Relaxed structures from a DFT study of Ag on In's site in In2O3 (Ia-3); C2-symmetric In site, neutral

They can include metastable forms, forms that only their symmetry keeps from distorting, and reference structures, such as a clean host or a free molecule. Many lattices were held, and may come from another functional.

A supercell with the defect (1 Ag, 31 In and 48 O atoms), relaxed in r2SCAN:
80
Lattice="0 0 -10.1756 0 10.1756 0 10.1756 0 0" pbc="T T T"
In 5.082 5.108 -10.167
In 7.627 7.303 -10.161
In 2.552 7.995 -10.158
O 3.791 1.48 -9.388
O 6.513 3.768 -9.209
O 1.406 6.464 -9.195
O 8.792 8.832 -9.203
O 6.472 0.975 -8.753
O 9.218 1.435 -8.843
O 0.966 3.683 -8.845
O 3.732 4.16 -8.759
O 6.018 6.574 -8.819
O 8.805 6.058 -8.746
O 4.024 8.884 -8.732
O 1.341 9.226 -8.714
In 5.058 2.522 -8.02
In 10.162 7.607 -7.95
In 7.994 0 -7.632
In 2.195 5.088 -7.631
In 7.254 5.088 -7.631
Ag 2.737 10.173 -7.631
In 10.163 2.568 -7.313
In 5.059 7.654 -7.242
O 1.344 0.948 -6.55
O 4.027 1.295 -6.529
O 8.806 4.117 -6.518
O 3.733 6.016 -6.504
O 6.472 9.201 -6.509
O 6.019 3.602 -6.443
O 0.966 6.492 -6.418
O 9.218 8.741 -6.421
O 8.794 1.343 -6.061
O 1.406 3.711 -6.068
O 6.514 6.408 -6.053
O 3.79 8.696 -5.876
In 2.554 2.18 -5.106
In 7.628 2.872 -5.102
In 5.083 5.067 -5.096
In 10.169 5.074 -5.083
In 2.555 7.257 -5.054
In 7.631 7.961 -5.081
In 0.001 10.15 -5.073
In 5.087 10.138 -5.089
O 6.506 1.328 -4.151
O 3.658 3.718 -4.145
O 8.754 6.426 -4.109
O 1.424 8.822 -4.092
O 0.981 1.421 -3.774
O 3.752 0.972 -3.674
O 9.2 3.653 -3.75
O 6.441 4.108 -3.677
O 1.343 6.047 -3.653
O 4.139 6.464 -3.705
O 6.093 8.735 -3.711
O 8.839 9.198 -3.649
In 5.094 2.545 -2.897
In 0.005 7.628 -2.872
In 2.216 0 -2.544
In 7.291 0 -2.543
In 2.9 5.088 -2.544
In 7.967 5.088 -2.544
In 0.005 2.547 -2.216
In 5.093 7.631 -2.19
O 8.84 0.978 -1.438
O 6.094 1.44 -1.376
O 4.139 3.712 -1.383
O 1.343 4.128 -1.434
O 6.441 6.068 -1.411
O 3.751 9.204 -1.413
O 9.201 6.523 -1.338
O 0.98 8.754 -1.314
O 1.424 1.353 -0.996
O 8.754 3.75 -0.979
O 3.658 6.458 -0.942
O 6.504 8.848 -0.935
In 0.001 0.026 -0.016
In 5.087 0.039 0.001
In 7.632 2.215 -0.006
In 2.555 2.919 -0.033
In 10.169 5.1 -0.004

A supercell with the defect (1 Ag, 63 In and 96 O atoms), relaxed in r2SCAN:
160
Lattice="-10.1756 -10.1756 0 -10.1756 0 -10.1756 0 -10.1756 -10.1756" pbc="T T T"
O -11.571 -11.522 -19.373
O -14.285 -13.831 -19.003
O -16.612 -16.185 -18.925
In -13.081 -15.285 -17.814
In -12.376 -10.176 -17.807
In -15.267 -12.724 -17.465
In -10.191 -7.605 -17.492
O -16.331 -19.057 -16.706
O -16.614 -14.286 -16.68
O -13.917 -11.156 -16.692
O -8.842 -9.222 -16.73
O -14.342 -16.744 -16.614
O -11.159 -11.609 -16.602
O -18.93 -16.629 -16.25
O -13.843 -13.942 -16.236
O -11.571 -8.83 -16.241
In -12.733 -17.479 -15.272
In -20.348 -15.264 -15.265
In -15.275 -15.276 -15.272
In -10.187 -15.275 -15.258
In -17.805 -13.062 -15.256
In -12.734 -12.39 -15.258
In -10.189 -10.2 -15.256
In -7.628 -7.99 -15.284
O -13.857 -19.018 -14.305
O -16.699 -16.618 -14.31
O -11.609 -13.926 -14.29
O -8.767 -11.528 -14.295
O -13.828 -8.838 -14.315
O -9.204 -8.755 -13.955
O -11.162 -16.697 -13.92
O -16.232 -13.848 -13.909
O -14.298 -11.606 -13.916
O -6.434 -9.196 -13.862
O -11.136 -6.516 -13.925
O -13.926 -16.239 -13.846
O -19.004 -14.295 -13.837
O -8.837 -14.302 -13.829
O -11.533 -11.158 -13.834
In -15.269 -17.811 -13.07
In -10.18 -12.726 -13.059
In -17.462 -15.263 -12.719
In -12.39 -15.263 -12.72
In -13.062 -10.172 -12.72
In -7.968 -10.186 -12.739
In -2.886 -10.18 -12.719
In -12.37 -5.088 -12.72
In -10.18 -17.801 -12.38
In -15.269 -12.716 -12.37
In -5.077 -12.724 -12.373
In -10.167 -7.634 -12.387
O -11.533 -19.369 -11.605
O -8.836 -16.225 -11.61
O -13.926 -14.288 -11.593
O -16.609 -11.155 -11.578
O -6.422 -11.138 -11.613
O -11.5 -9.209 -11.611
O -8.828 -6.056 -11.602
O -11.162 -13.83 -11.519
O -19.379 -11.596 -11.483
O -9.197 -11.602 -11.526
O -14.253 -8.738 -11.548
O -4.123 -8.745 -11.524
O -6.056 -6.504 -11.53
O -11.136 -3.66 -11.514
O -8.734 -8.83 -11.174
O -11.591 -6.432 -11.152
O -11.609 -16.601 -11.149
O -16.699 -13.909 -11.129
O -6.51 -13.904 -11.136
O -13.856 -11.509 -11.134
O -3.652 -11.513 -11.124
In -10.188 -20.327 -10.183
In -7.624 -17.43 -10.202
In -10.187 -15.252 -10.181
In -5.083 -15.254 -10.176
In -12.733 -13.048 -10.167
In -17.803 -12.362 -10.155
In -7.628 -12.37 -10.178
In -10.163 -10.173 -10.184
In -5.087 -10.174 -10.175
In -15.266 -10.138 -10.176
In -12.706 -7.975 -10.177
In -2.559 -7.961 -10.181
In -7.629 -7.29 -10.183
In -10.172 -5.087 -10.174
In -5.099 -5.075 -10.167
In -12.711 -2.887 -10.17
O -16.563 -8.696 -9.386
O -8.766 -13.907 -9.21
O -11.59 -11.517 -9.21
O -6.514 -8.831 -9.208
O -13.833 -6.429 -9.211
O -3.667 -6.409 -9.204
O -8.755 -3.722 -9.189
O -9.212 -16.674 -8.846
O -11.543 -14.284 -8.751
O -14.342 -13.782 -8.825
O -6.056 -11.599 -8.83
O -8.824 -11.141 -8.755
O -13.882 -9.21 -8.756
O -11.123 -8.748 -8.837
O -0.984 -8.743 -8.837
O -9.203 -6.509 -8.831
O -6.438 -6.065 -8.76
O -16.329 -11.471 -8.733
O -3.742 -9.196 -8.748
O -11.524 -4.126 -8.744
O -8.841 -0.954 -8.709
In -10.175 -12.716 -7.979
In -15.29 -7.658 -8.022
In -5.092 -7.627 -7.974
In -10.191 -2.571 -7.947
In -7.978 -15.252 -7.639
Ag -17.62 -10.175 -7.632
In -12.358 -10.176 -7.632
In -7.285 -10.176 -7.632
In -7.978 -5.099 -7.624
In -2.905 -5.067 -7.625
In -10.175 -7.635 -7.285
In -5.115 -2.517 -7.242
O -13.882 -11.142 -6.508
O -8.825 -9.211 -6.508
O -11.543 -6.067 -6.512
O -1.348 -6.049 -6.519
O -6.437 -4.166 -6.515
O -9.203 -13.842 -6.432
O -11.122 -11.604 -6.426
O -6.057 -8.753 -6.433
O -4.109 -6.52 -6.437
O -9.212 -3.677 -6.417
O -6.513 -11.521 -6.056
O -11.59 -8.834 -6.053
O -8.766 -6.444 -6.054
O -3.658 -3.746 -6.052
O -6.387 -1.48 -5.877
In -12.706 -12.377 -5.086
In -10.163 -10.178 -5.079
In -5.087 -10.177 -5.088
In -7.629 -7.981 -5.085
In -2.536 -7.288 -5.094
In -5.084 -5.097 -5.088
In -7.624 -2.921 -5.061
In -5.091 -0.038 -5.088
O -8.734 -11.521 -4.089
O -6.51 -6.448 -4.128
O -1.415 -3.743 -4.111
O -11.499 -11.143 -3.652
O -6.422 -9.213 -3.65
O -9.197 -8.748 -3.738
O -3.728 -6.064 -3.668
O -6.041 -3.703 -3.714
O -4.077 -1.438 -3.716
In -10.167 -12.717 -2.876
In -5.077 -7.627 -2.891
In -7.968 -10.165 -2.524
In -7.278 -5.088 -2.544
O -6.04 -6.473 -1.373
O -3.728 -4.112 -1.42
O -8.768 -8.823 -0.969

A supercell with the defect (1 Ag, 31 In and 48 O atoms), relaxed in HSE06:
80
Lattice="0 0 -10.1514 0 10.1514 0 10.1514 0 0" pbc="T T T"
In 5.069 5.098 -10.142
In 7.608 7.286 -10.136
In 2.545 7.98 -10.132
O 3.79 1.49 -9.378
O 6.496 3.76 -9.187
O 1.399 6.454 -9.17
O 8.774 8.811 -9.178
O 9.194 1.431 -8.822
O 0.963 3.678 -8.824
O 6.002 6.559 -8.796
O 6.458 0.975 -8.735
O 3.72 4.152 -8.74
O 8.781 6.046 -8.726
O 4.001 8.88 -8.7
O 1.345 9.21 -8.683
In 5.045 2.515 -8.005
In 10.136 7.589 -7.93
Ag 2.725 -0.001 -7.613
In 7.975 0 -7.614
In 2.188 5.076 -7.614
In 7.233 5.076 -7.613
In 10.136 2.563 -7.297
In 5.045 7.636 -7.222
O 1.347 0.941 -6.544
O 4.003 1.272 -6.527
O 8.781 4.105 -6.502
O 3.721 6 -6.487
O 6.458 9.177 -6.492
O 6.002 3.592 -6.431
O 0.964 6.473 -6.403
O 9.194 8.72 -6.405
O 8.775 1.34 -6.05
O 1.399 3.697 -6.057
O 6.497 6.391 -6.04
O 3.789 8.662 -5.85
In 2.546 2.171 -5.096
In 7.608 2.865 -5.091
In 5.069 5.053 -5.085
In 10.143 5.061 -5.072
In 7.612 7.942 -5.067
In -0.001 10.125 -5.061
In 5.073 10.11 -5.075
In 2.548 7.234 -5.039
O 6.487 1.324 -4.143
O 3.65 3.705 -4.138
O 8.734 6.411 -4.097
O 1.417 8.8 -4.079
O 0.979 1.415 -3.768
O 3.741 0.97 -3.668
O 9.177 3.644 -3.741
O 6.427 4.096 -3.671
O 4.127 6.444 -3.692
O 6.082 8.714 -3.698
O 1.34 6.034 -3.645
O 8.817 9.174 -3.641
In 5.081 2.539 -2.894
In 0.004 7.611 -2.865
In 2.208 0 -2.538
In 7.271 0 -2.538
In 2.895 5.076 -2.538
In 7.948 5.076 -2.538
In 0.004 2.54 -2.211
In 5.081 7.612 -2.182
O 8.817 0.978 -1.435
O 6.083 1.437 -1.377
O 4.127 3.707 -1.384
O 1.34 4.117 -1.43
O 6.427 6.056 -1.405
O 3.74 9.181 -1.408
O 9.177 6.508 -1.335
O 0.978 8.736 -1.308
O 1.418 1.351 -0.997
O 8.734 3.741 -0.979
O 3.651 6.447 -0.938
O 6.486 8.827 -0.932
In -0.001 0.027 -0.015
In 5.073 0.042 -0.001
In 7.612 2.21 -0.008
In 2.548 2.918 -0.036
In 10.143 5.09 -0.004

A supercell with the defect (1 Ag, 31 In and 48 O atoms), relaxed in PBEsol:
80
Lattice="0 0 -10.1698 0 10.1698 0 10.1698 0 0" pbc="T T T"
In 5.079 5.106 -10.161
In 7.622 7.298 -10.155
In 2.55 7.994 -10.15
O 3.778 1.475 -9.373
O 6.506 3.765 -9.203
O 1.404 6.46 -9.189
O 8.789 8.828 -9.197
O 9.21 1.432 -8.837
O 0.966 3.681 -8.841
O 3.729 4.157 -8.755
O 6.015 6.569 -8.814
O 6.466 0.977 -8.75
O 8.8 6.057 -8.742
O 4.016 8.891 -8.721
O 1.344 9.221 -8.709
In 5.053 2.521 -8.016
In 10.157 7.605 -7.948
In 7.99 0 -7.628
In 2.191 5.085 -7.627
In 7.248 5.085 -7.627
Ag 2.735 10.167 -7.627
In 10.158 2.564 -7.307
In 5.054 7.649 -7.238
O 1.348 0.947 -6.547
O 4.019 1.283 -6.531
O 8.8 4.112 -6.513
O 3.73 6.014 -6.499
O 6.466 9.194 -6.504
O 6.016 3.602 -6.44
O 0.967 6.487 -6.414
O 9.209 8.737 -6.418
O 8.791 1.342 -6.058
O 1.405 3.709 -6.066
O 6.507 6.405 -6.052
O 3.778 8.696 -5.883
In 2.553 2.176 -5.105
In 7.623 2.871 -5.099
In 5.079 5.064 -5.094
In 10.162 5.071 -5.081
In 2.553 7.25 -5.051
In 7.626 7.959 -5.078
In 0.003 10.143 -5.072
In 5.081 10.13 -5.086
O 6.499 1.327 -4.147
O 3.657 3.716 -4.142
O 8.75 6.423 -4.106
O 1.421 8.816 -4.087
O 0.982 1.419 -3.773
O 3.749 0.972 -3.674
O 9.193 3.653 -3.748
O 6.437 4.104 -3.677
O 1.341 6.045 -3.652
O 4.135 6.46 -3.704
O 6.088 8.731 -3.71
O 8.833 9.192 -3.65
In 5.091 2.544 -2.898
In 0.004 7.624 -2.872
In 2.212 0 -2.543
In 7.284 0 -2.542
In 2.899 5.085 -2.543
In 7.964 5.085 -2.543
In 0.004 2.545 -2.214
In 5.09 7.627 -2.186
O 8.833 0.979 -1.435
O 6.09 1.438 -1.375
O 4.135 3.71 -1.381
O 1.342 4.125 -1.432
O 6.437 6.066 -1.408
O 3.749 9.198 -1.411
O 9.193 6.518 -1.337
O 0.98 8.751 -1.313
O 1.422 1.353 -0.998
O 8.75 3.747 -0.98
O 3.657 6.455 -0.943
O 6.497 8.843 -0.935
In 0.003 0.026 -0.014
In 5.081 0.041 0.001
In 7.627 2.212 -0.006
In 2.553 2.92 -0.034
In 10.162 5.098 -0.004
